Relaxed structures: SiO2

In SiO2, every Si atom was replaced by Ge or Sn. Each began in the structure of SiO2, and the atoms and the lattice relaxed within its symmetry.

SiO2 (Fd-3m), unstable to distortion according to a learned potential, relaxed in WC (ABINIT):
{"group": "Fd-3m", "origin": 2, "cell": {"a": 7.422}, "sites": [["O", "16c", 0, 0, 0], ["Si", "8a", 0.125, 0.125, 0.125]]}

SiO2 (Fd-3m), unstable to distortion according to a learned potential, relaxed in r2SCAN+D3(BJ) (GPAW):
{"group": "Fd-3m", "origin": 2, "cell": {"a": 7.434}, "sites": [["O", "16c", 0, 0, 0], ["Si", "8a", 0.125, 0.125, 0.125]]}

SiO2 (Fd-3m), unstable to distortion according to a learned potential, relaxed in optB88-vdW (CP2K):
{"group": "Fd-3m", "origin": 2, "cell": {"a": 7.443}, "sites": [["O", "16c", 0, 0, 0], ["Si", "8a", 0.125, 0.125, 0.125]]}

GeO2 (Fd-3m), unstable to distortion according to a learned potential, relaxed in r2SCAN (VASP):
{"group": "Fd-3m", "origin": 2, "cell": {"a": 7.929}, "sites": [["Ge", "8a", 0.125, 0.125, 0.125], ["O", "16c", 0, 0, 0]]}

GeO2 (Fd-3m), unstable to distortion according to a learned potential, relaxed in WC (ABINIT):
{"group": "Fd-3m", "origin": 2, "cell": {"a": 7.944}, "sites": [["Ge", "8a", 0.125, 0.125, 0.125], ["O", "16c", 0, 0, 0]]}

GeO2 (Fd-3m), unstable to distortion according to a learned potential, relaxed in r2SCAN+D3(BJ) (GPAW):
{"group": "Fd-3m", "origin": 2, "cell": {"a": 7.957}, "sites": [["Ge", "8a", 0.125, 0.125, 0.125], ["O", "16c", 0, 0, 0]]}

GeO2 (Fd-3m), unstable to distortion according to a learned potential, relaxed in optB88-vdW (CP2K):
{"group": "Fd-3m", "origin": 2, "cell": {"a": 8.003}, "sites": [["Ge", "8a", 0.125, 0.125, 0.125], ["O", "16c", 0, 0, 0]]}

SnO2 (Fd-3m), unstable to distortion according to a learned potential, relaxed in r2SCAN (VASP):
{"group": "Fd-3m", "origin": 2, "cell": {"a": 8.84}, "sites": [["O", "16c", 0, 0, 0], ["Sn", "8a", 0.125, 0.125, 0.125]]}

SnO2 (Fd-3m), unstable to distortion according to a learned potential, relaxed in WC (ABINIT):
{"group": "Fd-3m", "origin": 2, "cell": {"a": 8.869}, "sites": [["O", "16c", 0, 0, 0], ["Sn", "8a", 0.125, 0.125, 0.125]]}

SnO2 (Fd-3m), unstable to distortion according to a learned potential, relaxed in r2SCAN+D3(BJ) (GPAW):
{"group": "Fd-3m", "origin": 2, "cell": {"a": 8.788}, "sites": [["O", "16c", 0, 0, 0], ["Sn", "8a", 0.125, 0.125, 0.125]]}

SnO2 (Fd-3m), unstable to distortion according to a learned potential, relaxed in optB88-vdW (CP2K):
{"group": "Fd-3m", "origin": 2, "cell": {"a": 8.912}, "sites": [["O", "16c", 0, 0, 0], ["Sn", "8a", 0.125, 0.125, 0.125]]}
